Relaxed structures: Mg5S3Se2

Films of Mg5S3Se2 with (010) faces were cut to different thicknesses. Each has the bulk's composition, and bare surfaces. Indices refer to the conventional cell of the ordered crystal (Cm). On the cubic axes of the simpler crystal in which S and Se aren't told apart, (010) is of the type {110}. The in-plane lattice was held at the bulk's, and all atoms relaxed.

The (010) surface of Mg5S3Se2 (Cm), 4.1 Å film, relaxed in PBEsol:
20
Lattice="12.2088 0.0006 0 -2.6888 9.6132 0 0 0 15.0383" pbc="T T F"
Se 8.452 1.343 6.179
Se 2.952 3.274 6.209
S 4.343 7.124 6.438
S 9.801 5.227 6.524
S -1.091 9 6.506
Mg 3.131 1.019 7.257
Mg 9.949 2.996 7.287
Mg 4.487 4.922 7.282
Mg 5.851 8.729 7.297
Mg -0.946 6.838 7.453
Mg 6.503 2.032 7.586
Mg 1.091 3.922 7.742
Mg 11.935 0.116 7.756
Mg 7.891 5.826 7.782
Mg 2.5 7.802 7.752
S 5.041 0.42 8.514
S 6.358 4.194 8.532
S -0.417 2.317 8.6
Se 7.712 8.081 8.829
Se 1.003 6.149 8.859

The (010) surface of Mg5S3Se2 (Cm), 6.1 Å film, relaxed in PBEsol:
30
Lattice="12.2088 0.0006 0 -2.6888 9.6132 0 0 0 17.0766" pbc="T T F"
Se 8.111 1.494 6.305
Se 2.754 3.319 6.31
S 9.536 5.255 6.458
S 4.129 7.191 6.453
S -1.276 9.136 6.459
Mg 3.276 0.938 6.824
Mg 10.051 2.974 6.827
Mg 4.61 4.901 6.831
Mg -0.933 6.82 6.81
Mg 5.905 8.714 6.786
Mg 0.222 0.007 8.538
S 4.912 0.415 8.538
Mg 6.885 1.911 8.538
S -0.546 2.358 8.538
Mg 1.519 3.719 8.538
S 6.226 4.294 8.538
Mg 8.308 5.63 8.538
Se 0.822 6.2 8.538
Mg 2.945 7.661 8.538
Se 7.642 8.124 8.538
Mg 10.051 2.974 10.249
Mg 4.61 4.901 10.246
Mg 3.276 0.938 10.253
Mg -0.933 6.82 10.266
Mg 5.905 8.714 10.291
S 9.536 5.255 10.618
S 4.129 7.191 10.623
S -1.276 9.136 10.618
Se 8.111 1.494 10.772
Se 2.754 3.319 10.766

The (010) surface of Mg5S3Se2 (Cm), 8.2 Å film, relaxed in PBEsol:
40
Lattice="12.2088 0.0006 0 -2.6888 9.6132 0 0 0 19.1149" pbc="T T F"
Se 8.103 1.474 6.224
Se 2.774 3.331 6.233
S -1.296 9.138 6.441
S 9.555 5.248 6.454
S 4.132 7.198 6.47
Mg 3.204 0.972 6.927
Mg 9.975 2.965 6.93
Mg -0.976 6.847 6.938
Mg 5.871 8.737 6.915
Mg 4.553 4.922 6.969
Mg 1.43 3.766 8.345
Mg 0.156 0.021 8.444
Mg 6.795 1.925 8.361
Mg 8.272 5.642 8.45
Mg 2.894 7.697 8.467
S 4.854 0.429 8.6
S -0.574 2.367 8.577
S 6.214 4.304 8.608
Se 0.787 6.232 8.64
Se 7.612 8.117 8.636
Se 8.236 1.426 10.475
Se 2.852 3.31 10.479
S 9.614 5.236 10.515
S 4.186 7.174 10.538
S -1.235 9.11 10.507
Mg 10.343 2.89 10.648
Mg 3.512 0.835 10.665
Mg 4.916 4.828 10.671
Mg -0.654 6.731 10.754
Mg 6.19 8.573 10.77
Mg 12.002 0.115 12.146
Mg 6.473 2.04 12.177
Mg 1.111 3.93 12.2
Mg 7.964 5.779 12.188
Mg 2.526 7.771 12.185
S -0.628 2.391 12.645
S 4.795 0.441 12.66
S 6.153 4.332 12.674
Se 0.654 6.28 12.891
Se 7.534 8.138 12.882
